Relaxed structures: TiCr2NbO8

Hydrostatic pressure was applied to TiCr2NbO8. The atoms and the lattice relaxed at each pressure.

TiCr2NbO8 (C222), at 1.5 GPa, spin-polarized, relaxed in r2SCAN (VASP):
{"group": "C222", "cell": {"a": 5.372, "b": 9.463, "c": 5.362}, "sites": [["Cr", "4k", 0.25, 0.25, 0.7602], ["Nb", "2c", 0, 0.5, 0.5], ["O", "4g", 0, 0.2114, 0], ["O", "4h", 0, 0.2883, 0.5], ["O", "8l", 0.2488, 0.042, 0.7534], ["Ti", "2a", 0, 0, 0]]}

TiCr2NbO8 (C222), at 1.5 GPa, spin-polarized, relaxed in PBEsol (VASP):
{"group": "C222", "cell": {"a": 5.34, "b": 9.459, "c": 5.334}, "sites": [["Cr", "4k", 0.25, 0.25, 0.7604], ["Nb", "2c", 0, 0.5, 0.5], ["O", "4g", 0, 0.211, 0], ["O", "4h", 0, 0.2884, 0.5], ["O", "8l", 0.2485, 0.0436, 0.7533], ["Ti", "2a", 0, 0, 0]]}

TiCr2NbO8 (C222), at 3 GPa, spin-polarized, relaxed in r2SCAN (VASP):
{"group": "C222", "cell": {"a": 5.364, "b": 9.419, "c": 5.355}, "sites": [["Cr", "4k", 0.25, 0.25, 0.7601], ["Nb", "2c", 0, 0.5, 0.5], ["O", "4g", 0, 0.2119, 0], ["O", "4h", 0, 0.2876, 0.5], ["O", "8l", 0.2487, 0.0415, 0.7534], ["Ti", "2a", 0, 0, 0]]}

TiCr2NbO8 (C222), at 3 GPa, spin-polarized, relaxed in PBEsol (VASP):
{"group": "C222", "cell": {"a": 5.332, "b": 9.41, "c": 5.327}, "sites": [["Cr", "4k", 0.25, 0.25, 0.7603], ["Nb", "2c", 0, 0.5, 0.5], ["O", "4g", 0, 0.2117, 0], ["O", "4h", 0, 0.2876, 0.5], ["O", "8l", 0.2485, 0.043, 0.7534], ["Ti", "2a", 0, 0, 0]]}

TiCr2NbO8 (C222), at 4.5 GPa, spin-polarized, relaxed in r2SCAN (VASP):
{"group": "C222", "cell": {"a": 5.356, "b": 9.375, "c": 5.347}, "sites": [["Cr", "4k", 0.25, 0.25, 0.7599], ["Nb", "2c", 0, 0.5, 0.5], ["O", "4g", 0, 0.2125, 0], ["O", "4h", 0, 0.2868, 0.5], ["O", "8l", 0.2487, 0.0409, 0.7534], ["Ti", "2a", 0, 0, 0]]}

TiCr2NbO8 (C222), at 4.5 GPa, spin-polarized, relaxed in PBEsol (VASP):
{"group": "C222", "cell": {"a": 5.325, "b": 9.361, "c": 5.32}, "sites": [["Cr", "4k", 0.25, 0.25, 0.7601], ["Nb", "2c", 0, 0.5, 0.5], ["O", "4g", 0, 0.2123, 0], ["O", "4h", 0, 0.2868, 0.5], ["O", "8l", 0.2484, 0.0424, 0.7534], ["Ti", "2a", 0, 0, 0]]}

TiCr2NbO8 (C222), at 6 GPa, spin-polarized, relaxed in r2SCAN (VASP):
{"group": "C222", "cell": {"a": 5.349, "b": 9.331, "c": 5.341}, "sites": [["Cr", "4k", 0.25, 0.25, 0.7598], ["Nb", "2c", 0, 0.5, 0.5], ["O", "4g", 0, 0.2131, 0], ["O", "4h", 0, 0.2861, 0.5], ["O", "8l", 0.2486, 0.0404, 0.7534], ["Ti", "2a", 0, 0, 0]]}

TiCr2NbO8 (C222), at 6 GPa, spin-polarized, relaxed in PBEsol (VASP):
{"group": "C222", "cell": {"a": 5.319, "b": 9.311, "c": 5.314}, "sites": [["Cr", "4k", 0.25, 0.25, 0.76], ["Nb", "2c", 0, 0.5, 0.5], ["O", "4g", 0, 0.213, 0], ["O", "4h", 0, 0.2859, 0.5], ["O", "8l", 0.2483, 0.0417, 0.7534], ["Ti", "2a", 0, 0, 0]]}
